Relaxed structures: Na3AuTe2

A uniaxial stress strained Na3AuTe2 along [111]. Positive strain is tensile. The atoms and the rest of the lattice relaxed, so that the only stress is the imposed one.

Na3AuTe2 (I4132), relaxed in HSE06 (VASP):
{"group": "I4_132", "cell": {"a": 11.41}, "sites": [["Au", "8a", 0.125, 0.125, 0.125], ["Na", "24f", 0, 0.25, 0.3696], ["Te", "16e", 0.0069, 0.4931, 0.5069]]}

Na3AuTe2 (I4132), +1.2% uniaxial strain along [111], relaxed in HSE06 (VASP):
{"group": "R32", "cell": {"a": 16.081, "c": 9.996}, "sites": [["Au", "3a", 0, 0, 0], ["Au", "9d", 0, 0.25, 0], ["Na", "18f", 0.0405, 0.2103, 0.3303], ["Na", "18f", 0.0442, 0.8373, 0.8383], ["Te", "6c", 0, 0, 0.2605], ["Te", "18f", 0.0049, 0.5093, 0.2456]]}

Na3AuTe2 (I4132), +1.2% uniaxial strain along [111], relaxed in PBEsol (VASP):
{"group": "R32", "cell": {"a": 15.887, "c": 9.879}, "sites": [["Au", "3a", 0, 0, 0], ["Au", "9d", 0, 0.25, 0], ["Na", "18f", 0.0396, 0.2115, 0.3279], ["Na", "18f", 0.0455, 0.8396, 0.8407], ["Te", "6c", 0, 0, 0.2632], ["Te", "18f", 0.0059, 0.5112, 0.2447]]}

Na3AuTe2 (I4132), +1.2% uniaxial strain along [111], relaxed in r2SCAN (VASP):
{"group": "R32", "cell": {"a": 15.969, "c": 9.929}, "sites": [["Au", "3a", 0, 0, 0], ["Au", "9d", 0, 0.2503, 0], ["Na", "18f", 0.0404, 0.2115, 0.329], ["Na", "18f", 0.0463, 0.8404, 0.841], ["Te", "6c", 0, 0, 0.263], ["Te", "18f", 0.0057, 0.511, 0.2448]]}

Na3AuTe2 (I4132), +2.4% uniaxial strain along [111], relaxed in HSE06 (VASP):
{"group": "R32", "cell": {"a": 16.029, "c": 10.115}, "sites": [["Au", "3a", 0, 0, 0], ["Au", "9d", 0, 0.2503, 0], ["Na", "18f", 0.0414, 0.2104, 0.3307], ["Na", "18f", 0.0449, 0.8376, 0.8398], ["Te", "6c", 0, 0, 0.2576], ["Te", "18f", 0.0055, 0.5097, 0.2458]]}

Na3AuTe2 (I4132), +2.4% uniaxial strain along [111], relaxed in PBEsol (VASP):
{"group": "R32", "cell": {"a": 15.835, "c": 9.996}, "sites": [["Au", "3a", 0, 0, 0], ["Au", "9d", 0, 0.2501, 0], ["Na", "18f", 0.0405, 0.2116, 0.3284], ["Na", "18f", 0.0463, 0.8399, 0.842], ["Te", "6c", 0, 0, 0.2601], ["Te", "18f", 0.0064, 0.5115, 0.2449]]}

Na3AuTe2 (I4132), +2.4% uniaxial strain along [111], relaxed in r2SCAN (VASP):
{"group": "R32", "cell": {"a": 15.92, "c": 10.047}, "sites": [["Au", "3a", 0, 0, 0], ["Au", "9d", 0, 0.2504, 0], ["Na", "18f", 0.041, 0.2117, 0.329], ["Na", "18f", 0.0467, 0.8405, 0.8418], ["Te", "6c", 0, 0, 0.2601], ["Te", "18f", 0.0062, 0.5113, 0.245]]}

Na3AuTe2 (I4132), +3.6% uniaxial strain along [111], relaxed in HSE06 (VASP):
{"group": "R32", "cell": {"a": 15.977, "c": 10.233}, "sites": [["Au", "3a", 0, 0, 0], ["Au", "9d", 0, 0.2505, 0], ["Na", "18f", 0.0423, 0.2104, 0.3311], ["Na", "18f", 0.0457, 0.8379, 0.8415], ["Te", "6c", 0, 0, 0.2546], ["Te", "18f", 0.006, 0.51, 0.246]]}

Na3AuTe2 (I4132), +3.6% uniaxial strain along [111], relaxed in PBEsol (VASP):
{"group": "R32", "cell": {"a": 15.785, "c": 10.113}, "sites": [["Au", "3a", 0, 0, 0], ["Au", "9d", 0, 0.2502, 0], ["Na", "18f", 0.0414, 0.2117, 0.3289], ["Na", "18f", 0.0469, 0.8401, 0.8434], ["Te", "6c", 0, 0, 0.2571], ["Te", "18f", 0.0069, 0.5118, 0.2451]]}

Na3AuTe2 (I4132), +3.6% uniaxial strain along [111], relaxed in r2SCAN (VASP):
{"group": "R32", "cell": {"a": 15.879, "c": 10.164}, "sites": [["Au", "3a", 0, 0, 0], ["Au", "9d", 0, 0.2504, 0], ["Na", "18f", 0.0414, 0.2116, 0.3296], ["Na", "18f", 0.0467, 0.8401, 0.8427], ["Te", "6c", 0, 0, 0.2571], ["Te", "18f", 0.0065, 0.5115, 0.2452]]}

Na3AuTe2 (I4132), +3.6% uniaxial strain along [111], other dimensions held, relaxed in HSE06 (VASP):
{"group": "R32", "cell": {"a": 16.13, "c": 10.233}, "sites": [["Au", "3a", 0, 0, 0], ["Au", "9d", 0, 0.2504, 0], ["Na", "18f", 0.0413, 0.2104, 0.3303], ["Na", "18f", 0.0453, 0.8381, 0.8411], ["Te", "6c", 0, 0, 0.2547], ["Te", "18f", 0.005, 0.5086, 0.2465]]}

Na3AuTe2 (I4132), +3.6% uniaxial strain along [111], other dimensions held, relaxed in PBEsol (VASP):
{"group": "R32", "cell": {"a": 15.94, "c": 10.113}, "sites": [["Au", "3a", 0, 0, 0], ["Au", "9d", 0, 0.2501, 0], ["Na", "18f", 0.0405, 0.2116, 0.3284], ["Na", "18f", 0.0465, 0.8401, 0.8428], ["Te", "6c", 0, 0, 0.2571], ["Te", "18f", 0.0058, 0.5102, 0.2456]]}

Na3AuTe2 (I4132), +3.6% uniaxial strain along [111], other dimensions held, relaxed in r2SCAN (VASP):
{"group": "R32", "cell": {"a": 16.022, "c": 10.164}, "sites": [["Au", "3a", 0, 0, 0], ["Au", "9d", 0, 0.2505, 0], ["Na", "18f", 0.0408, 0.2113, 0.3295], ["Na", "18f", 0.0467, 0.8402, 0.8425], ["Te", "6c", 0, 0, 0.257], ["Te", "18f", 0.0056, 0.51, 0.2456]]}
